Relaxed structures: Pt2Ge

In Pt2Ge, one Pt atom in 18 (11-fold site) was replaced by Ni or Au. All runs used one cell of 27 atoms, in which the atoms and the lattice relaxed.

Pt2Ge (P31m), relaxed in r2SCAN:
{"group": "P31m", "cell": {"a": 6.718, "c": 3.563}, "sites": [["Ge", "1a", 0, 0, 0.9996], ["Ge", "2b", "1/3", "2/3", 0.5003], ["Pt", "3c", 0, 0.3792, 0.0002], ["Pt", "3c", 0, 0.7181, 0.4998]]}

Pt2Ge (P31m), relaxed in PBEsol:
{"group": "P31m", "cell": {"a": 6.735, "c": 3.487}, "sites": [["Ge", "1a", 0, 0, 0.9993], ["Ge", "2b", "1/3", "2/3", 0.5015], ["Pt", "3c", 0, 0.3789, 0.9999], ["Pt", "3c", 0, 0.7173, 0.4993]]}

Pt2Ge (P31m), relaxed in r2SCAN+rVV10:
{"group": "P31m", "cell": {"a": 6.7, "c": 3.539}, "sites": [["Ge", "1a", 0, 0, 0.0004], ["Ge", "2b", "1/3", "2/3", 0.4995], ["Pt", "3c", 0, 0.3805, 0.9999], ["Pt", "3c", 0, 0.7191, 0.5003]]}

Pt2Ge (P31m), relaxed in HSE06:
{"group": "P31m", "cell": {"a": 6.696, "c": 3.545}, "sites": [["Ge", "1a", 0, 0, 0.9997], ["Ge", "2b", "1/3", "2/3", 0.5004], ["Pt", "3c", 0, 0.3834, 0.0001], ["Pt", "3c", 0, 0.7218, 0.4997]]}

Pt2Ge (P31m), relaxed in HISS:
{"group": "P31m", "cell": {"a": 6.649, "c": 3.552}, "sites": [["Ge", "1a", 0, 0, 0.0003], ["Ge", "2b", "1/3", "2/3", 0.4995], ["Pt", "3c", 0, 0.3852, 0], ["Pt", "3c", 0, 0.7236, 0.5003]]}

Ni substituting for Pt (11-fold site) in Pt2Ge (P31m), 1 in 18, relaxed in r2SCAN:
27
Lattice="-3.3491 5.8026 3.5492 -3.3491 -5.8026 3.5492 6.7002 0 3.5512" pbc="T T T"
Pt 2.553 0 3.527
Pt -1.253 -2.206 3.553
Ge 0 0 3.553
Pt -1.253 2.206 3.553
Pt -2.391 -4.21 5.281
Ge 0.001 -3.859 5.3
Ge 3.359 -1.949 5.329
Pt 0.953 -1.617 5.331
Pt 4.806 0 5.325
Pt 0.953 1.617 5.331
Ge 3.359 1.949 5.329
Ge 0.001 3.859 5.3
Pt -2.391 4.21 5.281
Ge -3.347 -1.959 5.352
Pt -1.929 0 5.369
Ge -3.347 1.959 5.352
Pt 2.056 -3.605 7.1
Pt -1.281 -2.211 7.095
Ge -6.677 0 7.09
Ni -4.18 0 7.096
Ge 0.005 0 7.102
Pt 2.561 0 7.127
Pt -1.281 2.211 7.095
Pt 2.056 3.605 7.1
Pt -1.917 0 8.828
Pt 0.957 -1.6 8.907
Pt 0.957 1.6 8.907

Ni substituting for Pt (11-fold site) in Pt2Ge (P31m), 1 in 18, relaxed in PBEsol:
27
Lattice="-3.362 5.8238 3.4642 -3.362 -5.8238 3.4642 6.726 0 3.4662" pbc="T T T"
Pt 2.558 0 3.432
Pt -1.268 -2.195 3.475
Ge -0.002 0 3.469
Pt -1.268 2.195 3.475
Pt -2.406 -4.214 5.152
Ge -0.006 -3.873 5.163
Ge -3.356 -1.962 5.244
Ge 3.371 -1.951 5.208
Pt 0.962 -1.629 5.203
Pt 4.818 0 5.19
Pt 0.962 1.629 5.203
Ge -3.356 1.962 5.244
Ge 3.371 1.951 5.208
Ge -0.006 3.873 5.163
Pt -2.406 4.214 5.152
Pt -1.938 0 5.265
Pt 2.063 -3.626 6.919
Pt -1.261 -2.233 6.928
Ni -4.211 0 6.923
Ge 0.018 0 6.939
Pt -1.261 2.233 6.928
Pt 2.063 3.626 6.919
Pt 2.576 0 6.966
Pt -1.942 0 8.593
Pt 0.973 -1.624 8.693
Pt 0.973 1.624 8.693
Ge 0.013 0 10.373

Ni substituting for Pt (11-fold site) in Pt2Ge (P31m), 1 in 18, relaxed in r2SCAN+rVV10:
27
Lattice="-3.3412 5.7873 3.5247 -3.3412 -5.7873 3.5247 6.6841 0 3.5263" pbc="T T T"
Pt -1.259 -2.203 3.532
Ge -0.002 0 3.532
Pt 2.554 0 3.504
Pt -1.259 2.203 3.532
Pt -2.391 -4.204 5.248
Pt -2.391 4.204 5.248
Ge -0.002 -3.851 5.254
Ge -3.338 -1.953 5.317
Ge 3.351 -1.942 5.289
Pt 0.947 -1.61 5.295
Pt -1.919 0 5.34
Pt 4.803 0 5.288
Pt 0.947 1.61 5.295
Ge 3.351 1.942 5.289
Ge -3.338 1.953 5.317
Ge -0.002 3.851 5.254
Pt 2.048 -3.589 7.049
Pt -1.275 -2.216 7.047
Ge -6.665 0 7.039
Ni -4.165 0 7.049
Pt -1.275 2.216 7.047
Pt 2.048 3.589 7.049
Ge 0.009 0 7.054
Pt 2.565 0 7.078
Pt 0.955 -1.593 8.845
Pt -1.908 0 8.763
Pt 0.955 1.593 8.845

Ni substituting for Pt (11-fold site) in Pt2Ge (P31m), 1 in 18, relaxed in HSE06:
27
Lattice="-3.3386 5.7835 3.5342 -3.3386 -5.7835 3.5342 6.6772 0 3.5343" pbc="T T T"
Pt -1.262 -2.22 3.535
Ge 0.003 0 3.53
Pt 2.568 0 3.509
Pt -1.262 2.22 3.535
Pt -2.396 -4.205 5.261
Ge 0.001 -3.851 5.267
Ge -3.338 -1.941 5.326
Ge 3.342 -1.94 5.303
Pt 0.932 -1.592 5.309
Pt -1.886 0 5.342
Pt 4.81 0 5.301
Pt 0.932 1.592 5.309
Ge -3.338 1.941 5.326
Ge 3.342 1.94 5.303
Ge 0.001 3.851 5.267
Pt -2.396 4.205 5.261
Pt 2.035 -3.567 7.071
Pt -1.291 -2.227 7.066
Ge -6.662 0 7.066
Ni -4.131 0 7.068
Ge 0.006 0 7.076
Pt 2.575 0 7.098
Pt -1.291 2.227 7.066
Pt 2.035 3.567 7.071
Pt -1.882 0 8.797
Pt 0.938 -1.58 8.871
Pt 0.938 1.58 8.871

Au substituting for Pt (11-fold site) in Pt2Ge (P31m), 1 in 18, relaxed in r2SCAN:
27
Lattice="-3.3171 5.8211 3.6214 -3.3171 -5.8211 3.6214 6.6456 0 3.6325" pbc="T T T"
Pt -1.196 -2.263 3.622
Ge 0.001 0 3.622
Pt 2.54 0 3.636
Pt -1.196 2.263 3.622
Ge -3.265 -1.996 5.252
Ge -3.265 1.996 5.252
Pt -2.37 -4.26 5.399
Pt -1.852 0 5.424
Pt -2.37 4.26 5.399
Ge 3.338 -1.953 5.471
Pt 0.943 -1.581 5.452
Pt 4.779 0 5.467
Pt 0.943 1.581 5.452
Ge 3.338 1.953 5.471
Ge 0.01 -3.81 5.62
Ge 0.01 3.81 5.62
Pt -1.362 -2.192 7.249
Au -4.042 0 7.211
Pt -1.362 2.192 7.249
Pt 2.059 -3.607 7.252
Ge -0.036 0 7.273
Pt 2.528 0 7.28
Pt 2.059 3.607 7.252
Pt -1.907 0 9.045
Pt 0.95 -1.626 9.069
Pt 0.95 1.626 9.069
Ge -0.046 0 10.84

Au substituting for Pt (11-fold site) in Pt2Ge (P31m), 1 in 18, relaxed in PBEsol:
27
Lattice="-3.3603 5.8619 3.4917 -3.3603 -5.8619 3.4917 6.7259 0 3.4966" pbc="T T T"
Pt -1.197 -2.258 3.494
Ge 0.002 0 3.496
Pt 2.551 0 3.508
Pt -1.197 2.258 3.494
Ge -3.306 -2.012 5.075
Ge -3.306 2.012 5.075
Pt -2.391 -4.273 5.201
Ge 3.363 -1.954 5.245
Pt -1.896 0 5.246
Ge 3.363 1.954 5.245
Pt -2.391 4.273 5.201
Pt 0.956 -1.598 5.28
Pt 4.811 0 5.274
Pt 0.956 1.598 5.28
Ge 0.002 -3.831 5.375
Ge 0.002 3.831 5.375
Au -4.139 0 6.934
Pt 2.091 -3.653 6.978
Pt -1.348 -2.217 7
Ge -0.037 0 7.04
Pt 2.552 0 7.033
Pt -1.348 2.217 7
Pt 2.091 3.653 6.978
Pt 0.972 -1.678 8.736
Pt -1.985 0 8.707
Pt 0.972 1.678 8.736
Ge -0.062 0 10.43

Au substituting for Pt (11-fold site) in Pt2Ge (P31m), 1 in 18, relaxed in r2SCAN+rVV10:
27
Lattice="-3.3146 5.8077 3.5895 -3.3146 -5.8077 3.5895 6.6372 0 3.5974" pbc="T T T"
Pt -1.191 -2.265 3.589
Ge 0.002 0 3.589
Pt 2.542 0 3.603
Ge 6.577 0 3.564
Pt -1.191 2.265 3.589
Ge -3.264 -1.991 5.211
Ge -3.264 1.991 5.211
Pt -2.369 -4.252 5.349
Pt -2.369 4.252 5.349
Ge 3.328 -1.946 5.41
Pt 0.936 -1.57 5.41
Pt -1.846 0 5.376
Pt 4.774 0 5.421
Pt 0.936 1.57 5.41
Ge 3.328 1.946 5.41
Ge 0.008 -3.799 5.551
Ge 0.008 3.799 5.551
Au -4.04 0 7.144
Pt 2.051 -3.594 7.186
Pt -1.362 -2.196 7.187
Ge -0.038 0 7.214
Pt 2.532 0 7.218
Pt -1.362 2.196 7.187
Pt 2.051 3.594 7.186
Pt 0.942 -1.622 8.987
Pt -1.907 0 8.963
Pt 0.942 1.622 8.987

Au substituting for Pt (11-fold site) in Pt2Ge (P31m), 1 in 18, relaxed in HSE06:
27
Lattice="-3.3299 5.8221 3.5669 -3.3299 -5.8221 3.5669 6.665 0 3.572" pbc="T T T"
Ge 6.598 0 3.543
Pt -1.205 -2.273 3.565
Ge 0.011 0 3.564
Pt 2.563 0 3.577
Pt -1.205 2.273 3.565
Ge -3.283 -1.994 5.183
Ge -3.283 1.994 5.183
Pt -2.384 -4.265 5.314
Pt -1.841 0 5.339
Pt -2.384 4.265 5.314
Ge 3.337 -1.949 5.378
Pt 0.935 -1.57 5.378
Pt 4.797 0 5.39
Pt 0.935 1.57 5.378
Ge 3.337 1.949 5.378
Ge 0.007 -3.812 5.501
Ge 0.007 3.812 5.501
Pt 2.051 -3.599 7.142
Pt -1.363 -2.216 7.139
Au -4.055 0 7.094
Pt -1.363 2.216 7.139
Pt 2.051 3.599 7.142
Ge -0.038 0 7.165
Pt 2.551 0 7.177
Pt 0.934 -1.619 8.928
Pt -1.904 0 8.901
Pt 0.934 1.619 8.928

Au substituting for Pt (11-fold site) in Pt2Ge (P31m), 1 in 18, relaxed in HISS:
27
Lattice="-3.303 5.78 3.5789 -3.303 -5.78 3.5789 6.6109 0 3.5839" pbc="T T T"
Pt -1.207 -2.265 3.578
Ge 0.016 0 3.58
Pt 2.558 0 3.592
Ge 6.547 0 3.566
Pt -1.207 2.265 3.578
Ge -3.261 -1.977 5.198
Ge -3.261 1.977 5.198
Pt -2.371 -4.239 5.338
Pt -2.371 4.239 5.338
Ge 3.313 -1.935 5.386
Pt 0.922 -1.551 5.398
Pt -1.813 0 5.356
Pt 4.777 0 5.412
Pt 0.922 1.551 5.398
Ge 3.313 1.935 5.386
Ge 0.01 -3.788 5.507
Ge 0.01 3.788 5.507
Au -4.008 0 7.121
Pt 2.024 -3.561 7.168
Pt -1.364 -2.209 7.16
Ge -0.038 0 7.185
Pt 2.544 0 7.199
Pt -1.364 2.209 7.16
Pt 2.024 3.561 7.168
Pt -1.864 0 8.938
Pt 0.915 -1.593 8.96
Pt 0.915 1.593 8.96
